Relaxed structures: MoSe2

The amount of La in MoSe2 was varied, by putting it in place of one Mo atom in cells of 54, 24 and 12 atoms. In each cell the atoms and the lattice relaxed.

MoSe2 (P63/mmc), relaxed in LDA (VASP):
{"group": "P6_3/mmc", "cell": {"a": 3.252, "c": 12.751}, "sites": [["Mo", "2c", "1/3", "2/3", 0.25], ["Se", "4f", "1/3", "2/3", 0.6198]]}

MoSe2 (P63/mmc), relaxed in SCAN+rVV10 (VASP):
{"group": "P6_3/mmc", "cell": {"a": 3.295, "c": 13.176}, "sites": [["Mo", "2c", "1/3", "2/3", 0.25], ["Se", "4f", "1/3", "2/3", 0.6241]]}

La substituting for Mo in MoSe2 (P63/mmc), 25% La, relaxed in r2SCAN+D3(BJ) (our DFT code):
12
Lattice="3.4121 0 0 -1.706 2.9549 0 0 0 26.5488" pbc="T T T"
Se 1.706 0.985 1.161
La 0 1.97 3.319
Se 1.706 0.985 5.476
Se 0 1.97 8.585
Mo 1.706 0.985 10.205
Se 0 1.97 11.822
Se 1.706 0.985 14.974
Mo 0 1.97 16.593
Se 1.706 0.985 18.212
Se 0 1.97 21.364
Mo 1.706 0.985 22.981
Se 0 1.97 24.601

La substituting for Mo in MoSe2 (P63/mmc), 25% La, relaxed in rVV10 (our DFT code):
12
Lattice="3.4733 0 0 -1.7367 3.008 0 0 0 26.7142" pbc="T T T"
Se 1.737 1.003 1.151
La 0 2.005 3.339
Se 1.737 1.003 5.527
Se 0 2.005 8.619
Mo 1.737 1.003 10.268
Se 0 2.005 11.914
Se 1.737 1.003 15.048
Mo 0 2.005 16.696
Se 1.737 1.003 18.344
Se 0 2.005 21.479
Mo 1.737 1.003 23.125
Se 0 2.005 24.774

La substituting for Mo in MoSe2 (P63/mmc), 25% La, relaxed in LDA (VASP):
12
Lattice="3.3443 0 0 -1.6722 2.8962 0 0 0 25.971" pbc="T T T"
Se 1.672 0.965 1.078
La 0 1.931 3.246
Se 1.672 0.965 5.415
Se 0 1.931 8.342
Mo 1.672 0.965 9.97
Se 0 1.931 11.596
Se 1.672 0.965 14.605
Mo 0 1.931 16.232
Se 1.672 0.965 17.859
Se 0 1.931 20.868
Mo 1.672 0.965 22.494
Se 0 1.931 24.122

La substituting for Mo in MoSe2 (P63/mmc), 25% La, relaxed in r2SCAN+rVV10 (our DFT code):
12
Lattice="3.4158 0 0 -1.7079 2.9582 0 0 0 26.6588" pbc="T T T"
Se 1.708 0.986 1.173
La 0 1.972 3.332
Se 1.708 0.986 5.492
Se 0 1.972 8.62
Mo 1.708 0.986 10.242
Se 0 1.972 11.861
Se 1.708 0.986 15.041
Mo 0 1.972 16.662
Se 1.708 0.986 18.283
Se 0 1.972 21.462
Mo 1.708 0.986 23.081
Se 0 1.972 24.703

La substituting for Mo in MoSe2 (P63/mmc), 25% La, relaxed in SCAN+rVV10 (VASP):
12
Lattice="3.4085 0 0 -1.7043 2.9519 0 0 0 26.7528" pbc="T T T"
Se 1.704 0.984 1.186
La 0 1.968 3.344
Se 1.704 0.984 5.502
Se 0 1.968 8.692
Mo 1.704 0.984 10.314
Se 0 1.968 11.931
Se 1.704 0.984 15.101
Mo 0 1.968 16.72
Se 1.704 0.984 18.34
Se 0 1.968 21.51
Mo 1.704 0.984 23.127
Se 0 1.968 24.749

La substituting for Mo in MoSe2 (P63/mmc), 25% La, relaxed in HSE06+D3(BJ) (our DFT code):
12
Lattice="3.3316 0 0 -1.6658 2.8853 0 0 0 25.6265" pbc="T T T"
Se 1.666 0.962 1.043
La 0 1.924 3.203
Se 1.666 0.962 5.364
Se 0 1.924 8.234
Mo 1.666 0.962 9.854
Se 0 1.924 11.474
Se 1.666 0.962 14.396
Mo 0 1.924 16.017
Se 1.666 0.962 17.637
Se 0 1.924 20.559
Mo 1.666 0.962 22.179
Se 0 1.924 23.799
